Computed properties of Pt2AuZn (Pmm2)

Pt2AuZn was modelled from Pt2CuZn (Pmm2) by replacing Cu by Au.

Method
Structure relaxed by r2SCAN in our DFT code. Relaxed separately: PBEsol (our DFT code).

Computing times, on virtual CPUs of a shared AMD EPYC server
Method | k-points | One run
r2SCAN (our DFT code) | 14×10×7 | 80 s on 1 CPU
PBEsol (our DFT code) | 14×10×7 | 53 s on 1 CPU
rSCAN (GPAW) | 14×10×7 | not given
rMS-RPBEl (VASP) | 14×10×7 | not given
HSE06 (our DFT code) | 11×8×6 | 51 s on 4 CPUs
HSE12 (our DFT code) | 11×8×6 | 58 s on 4 CPUs
One run is the wall time to compute the 4-atom cell from scratch, at fixed geometry with those k-points, plus any analysis of its bands, orbitals and charges, which differs between methods.

The plasma energy is the unscreened one, from the bands' slopes on the Fermi surface, which was sampled on a fine grid of its own, and not on the k-mesh. It is not the plasmon's energy, which is shifted by transitions between bands. Among metals that have been measured, Drude fits to optical data mostly come within 10% of such values for simple and noble metals. They are up to about 40% lower for transition metals and their compounds, and lower still for strongly correlated ones. The mean over directions is a root mean square. Spin-orbit coupling can matter with Au and Pt: in tests on metals with 5d elements, it lowered the plasma energy by 5% typically and 17% at most. The product ρλ of resistivity and mean free path follows from the Fermi surface alone, which was sampled on a fine grid of its own, and not on the k-mesh. It assumes one mean free path λ for all electrons, and gives neither ρ nor λ by itself. The smaller it is, the less resistivity a thin film's or wire's surfaces add. As a guide to real films it is rough: among metals that have been measured, fits to resistivity against thickness match it for some, and are larger for most, at times tenfold. The mean over directions is a harmonic one. Spin-orbit coupling can matter with Au and Pt: in tests on W and Pt, it raised ρλ by 10 to 25%.

Structure
The crystal is orthorhombic (Pmm2). Its primitive cell in extended XYZ format, in Å:
4
Lattice="2.795 0 0 0 3.8295 0 0 0 5.7652" pbc="T T T"
Au 0 0 3.018
Zn 1.397 1.915 4.53
Pt 0 0 0.024
Pt 1.397 1.915 1.51

Properties
Method | Formation energy (eV/atom) | Volume per atom (Å³) | Drude plasma energy (mean over directions), in eV | Resistivity times mean free path, ρλ (mean over directions), in 10⁻¹⁶ Ω m²
r2SCAN | −0.228 | 15.43 | 5.95 | 11.1
PBEsol | −0.202 | 15.13 | 5.78 | 10.9

It has no band gap in r2SCAN, and the states at the Fermi level are mainly Pt d. It has none in HSE06 or HSE12 either.

Stability
At 0 K, PBEsol finds an imaginary vibration in a supercell of 160 atoms, which may only come from too few k-points, though PBEsol in the program VASP finds no imaginary vibration at the zone centre.